Relaxed structures: As8Te9

In As8Te9, every Te atom was replaced by S or Se. Each began in the structure of As8Te9, and the atoms and the lattice relaxed within its symmetry.

As8Se9 (R-3m), held on the lattice of As8Te9, relaxed in PBE+D3(BJ) (VASP):
{"group": "R-3m", "cell": {"a": 4.027, "c": 94.85}, "sites": [["As", "6c", 0, 0, 0.1214], ["As", "6c", 0, 0, 0.1732], ["As", "6c", 0, 0, 0.3511], ["As", "6c", 0, 0, 0.4194], ["Se", "3a", 0, 0, 0], ["Se", "6c", 0, 0, 0.0717], ["Se", "6c", 0, 0, 0.2294], ["Se", "6c", 0, 0, 0.3011], ["Se", "6c", 0, 0, 0.4694]]}
